Relaxed structures: Zr2AuZn

In Zr2AuZn, every Zn atom was replaced by Cu, Ga or Ag. Each began in the structure of Zr2AuZn, and the atoms and the lattice relaxed within its symmetry.

Zr2AuZn (P4/mmm), relaxed in LDA (GPAW):
{"group": "P4/mmm", "cell": {"a": 3.049, "c": 7.699}, "sites": [["Au", "1c", 0.5, 0.5, 0], ["Zn", "1d", 0.5, 0.5, 0.5], ["Zr", "2g", 0, 0, 0.2592]]}

Zr2AuZn (P4/mmm), relaxed in AM05 (SIESTA):
{"group": "P4/mmm", "cell": {"a": 3.05, "c": 7.875}, "sites": [["Au", "1c", 0.5, 0.5, 0], ["Zn", "1d", 0.5, 0.5, 0.5], ["Zr", "2g", 0, 0, 0.2578]]}

Zr2AuCu (P4/mmm), unstable to distortion according to a learned potential, relaxed in LDA (GPAW):
{"group": "P4/mmm", "cell": {"a": 3.283, "c": 6.531}, "sites": [["Au", "1c", 0.5, 0.5, 0], ["Cu", "1d", 0.5, 0.5, 0.5], ["Zr", "2g", 0, 0, 0.2652]]}

Zr2AuCu (P4/mmm), unstable to distortion according to a learned potential, relaxed in r2SCAN (our DFT code):
{"group": "P4/mmm", "cell": {"a": 3.374, "c": 6.53}, "sites": [["Au", "1c", 0.5, 0.5, 0], ["Cu", "1d", 0.5, 0.5, 0.5], ["Zr", "2g", 0, 0, 0.264]]}

Zr2AuCu (P4/mmm), unstable to distortion according to a learned potential, relaxed in AM05 (SIESTA):
{"group": "P4/mmm", "cell": {"a": 3.3, "c": 6.601}, "sites": [["Au", "1c", 0.5, 0.5, 0], ["Cu", "1d", 0.5, 0.5, 0.5], ["Zr", "2g", 0, 0, 0.265]]}

Zr2AuGa (P4/mmm), relaxed in LDA (GPAW):
{"group": "P4/mmm", "cell": {"a": 3.02, "c": 7.896}, "sites": [["Au", "1c", 0.5, 0.5, 0], ["Ga", "1d", 0.5, 0.5, 0.5], ["Zr", "2g", 0, 0, 0.2552]]}

Zr2AuGa (P4/mmm), relaxed in r2SCAN (our DFT code):
{"group": "P4/mmm", "cell": {"a": 3.079, "c": 8.018}, "sites": [["Au", "1c", 0.5, 0.5, 0], ["Ga", "1d", 0.5, 0.5, 0.5], ["Zr", "2g", 0, 0, 0.2551]]}

Zr2AuGa (P4/mmm), relaxed in AM05 (SIESTA):
{"group": "P4/mmm", "cell": {"a": 3.052, "c": 7.943}, "sites": [["Au", "1c", 0.5, 0.5, 0], ["Ga", "1d", 0.5, 0.5, 0.5], ["Zr", "2g", 0, 0, 0.2545]]}

Zr2AuAg (P4/mmm), relaxed in LDA (GPAW):
{"group": "P4/mmm", "cell": {"a": 2.987, "c": 8.264}, "sites": [["Ag", "1d", 0.5, 0.5, 0.5], ["Au", "1c", 0.5, 0.5, 0], ["Zr", "2g", 0, 0, 0.2472]]}

Zr2AuAg (P4/mmm), relaxed in AM05 (SIESTA):
{"group": "P4/mmm", "cell": {"a": 3.032, "c": 8.277}, "sites": [["Ag", "1d", 0.5, 0.5, 0.5], ["Au", "1c", 0.5, 0.5, 0], ["Zr", "2g", 0, 0, 0.2455]]}

Zr2AuAg (P4/mmm), held on the lattice of Zr2AuZn, relaxed in PBEsol (our DFT code):
{"group": "P4/mmm", "cell": {"a": 3.09, "c": 7.72}, "sites": [["Ag", "1d", 0.5, 0.5, 0.5], ["Au", "1c", 0.5, 0.5, 0], ["Zr", "2g", 0, 0, 0.2476]]}

Zr2AuAg (P4/mmm), held on the lattice of Zr2AuZn, relaxed in LDA (GPAW):
{"group": "P4/mmm", "cell": {"a": 3.049, "c": 7.698}, "sites": [["Ag", "1d", 0.5, 0.5, 0.5], ["Au", "1c", 0.5, 0.5, 0], ["Zr", "2g", 0, 0, 0.2487]]}

Zr2AuAg (P4/mmm), held on the lattice of Zr2AuZn, relaxed in r2SCAN (our DFT code):
{"group": "P4/mmm", "cell": {"a": 3.132, "c": 7.747}, "sites": [["Ag", "1d", 0.5, 0.5, 0.5], ["Au", "1c", 0.5, 0.5, 0], ["Zr", "2g", 0, 0, 0.2473]]}

Zr2AuAg (P4/mmm), held on the lattice of Zr2AuZn, relaxed in AM05 (SIESTA):
{"group": "P4/mmm", "cell": {"a": 3.05, "c": 7.875}, "sites": [["Ag", "1d", 0.5, 0.5, 0.5], ["Au", "1c", 0.5, 0.5, 0], ["Zr", "2g", 0, 0, 0.2475]]}
